Relaxed structures: TiSiO4

In TiSiO4, every Ti atom was replaced by Zr or Hf. Each began in the structure of TiSiO4, and the atoms and the lattice relaxed within its symmetry.

TiSiO4 (P63mc), relaxed in PBEsol+U (VASP):
{"group": "P6_3mc", "cell": {"a": 5.633, "c": 9.183}, "sites": [["O", "2b", "1/3", "2/3", 0.2605], ["O", "6c", 0.019, 0.5095, 0.4966], ["Si", "2b", "1/3", "2/3", 0.4376], ["Ti", "2b", "1/3", "2/3", 0.0622]]}

TiSiO4 (P63mc), relaxed in optPBE-vdW (VASP):
{"group": "P6_3mc", "cell": {"a": 5.632, "c": 9.179}, "sites": [["O", "2b", "1/3", "2/3", 0.2597], ["O", "6c", 0.0175, 0.5088, 0.4968], ["Si", "2b", "1/3", "2/3", 0.4376], ["Ti", "2b", "1/3", "2/3", 0.0622]]}

ZrSiO4 (P63mc), relaxed in HSE06 (our DFT code):
{"group": "P6_3mc", "cell": {"a": 5.819, "c": 9.477}, "sites": [["O", "2b", "1/3", "2/3", 0.2667], ["O", "6c", 0.0303, 0.5151, 0.4946], ["Si", "2b", "1/3", "2/3", 0.4376], ["Zr", "2b", "1/3", "2/3", 0.062]]}

ZrSiO4 (P63mc), relaxed in PBEsol+U (VASP):
{"group": "P6_3mc", "cell": {"a": 5.84, "c": 9.511}, "sites": [["O", "2b", "1/3", "2/3", 0.2663], ["O", "6c", 0.0296, 0.5148, 0.4947], ["Si", "2b", "1/3", "2/3", 0.4376], ["Zr", "2b", "1/3", "2/3", 0.062]]}

ZrSiO4 (P63mc), relaxed in optPBE-vdW (VASP):
{"group": "P6_3mc", "cell": {"a": 5.878, "c": 9.57}, "sites": [["O", "2b", "1/3", "2/3", 0.2667], ["O", "6c", 0.0303, 0.5152, 0.4946], ["Si", "2b", "1/3", "2/3", 0.4376], ["Zr", "2b", "1/3", "2/3", 0.0619]]}

HfSiO4 (P63mc), relaxed in HSE06 (our DFT code):
{"group": "P6_3mc", "cell": {"a": 5.8, "c": 9.448}, "sites": [["Hf", "2b", "1/3", "2/3", 0.062], ["O", "2b", "1/3", "2/3", 0.2664], ["O", "6c", 0.0296, 0.5148, 0.4947], ["Si", "2b", "1/3", "2/3", 0.4376]]}

HfSiO4 (P63mc), relaxed in PBEsol+U (VASP):
{"group": "P6_3mc", "cell": {"a": 5.803, "c": 9.451}, "sites": [["Hf", "2b", "1/3", "2/3", 0.062], ["O", "2b", "1/3", "2/3", 0.2654], ["O", "6c", 0.028, 0.514, 0.495], ["Si", "2b", "1/3", "2/3", 0.4376]]}

HfSiO4 (P63mc), relaxed in optPBE-vdW (VASP):
{"group": "P6_3mc", "cell": {"a": 5.843, "c": 9.514}, "sites": [["Hf", "2b", "1/3", "2/3", 0.062], ["O", "2b", "1/3", "2/3", 0.2659], ["O", "6c", 0.0289, 0.5144, 0.4948], ["Si", "2b", "1/3", "2/3", 0.4376]]}

HfSiO4 (P63mc), held on the lattice of TiSiO4, relaxed in HSE06 (our DFT code):
{"group": "P6_3mc", "cell": {"a": 5.567, "c": 9.077}, "sites": [["Hf", "2b", "1/3", "2/3", 0.062], ["O", "2b", "1/3", "2/3", 0.266], ["O", "6c", 0.0292, 0.5146, 0.4948], ["Si", "2b", "1/3", "2/3", 0.4374]]}

HfSiO4 (P63mc), held on the lattice of TiSiO4, relaxed in PBEsol (our DFT code):
{"group": "P6_3mc", "cell": {"a": 5.589, "c": 9.111}, "sites": [["Hf", "2b", "1/3", "2/3", 0.062], ["O", "2b", "1/3", "2/3", 0.2655], ["O", "6c", 0.0284, 0.5142, 0.495], ["Si", "2b", "1/3", "2/3", 0.4375]]}

HfSiO4 (P63mc), held on the lattice of TiSiO4, relaxed in PBEsol+U (VASP):
{"group": "P6_3mc", "cell": {"a": 5.633, "c": 9.183}, "sites": [["Hf", "2b", "1/3", "2/3", 0.062], ["O", "2b", "1/3", "2/3", 0.2653], ["O", "6c", 0.0279, 0.514, 0.4951], ["Si", "2b", "1/3", "2/3", 0.4375]]}

HfSiO4 (P63mc), held on the lattice of TiSiO4, relaxed in optPBE-vdW (VASP):
{"group": "P6_3mc", "cell": {"a": 5.632, "c": 9.179}, "sites": [["Hf", "2b", "1/3", "2/3", 0.0619], ["O", "2b", "1/3", "2/3", 0.2657], ["O", "6c", 0.0287, 0.5143, 0.495], ["Si", "2b", "1/3", "2/3", 0.4375]]}
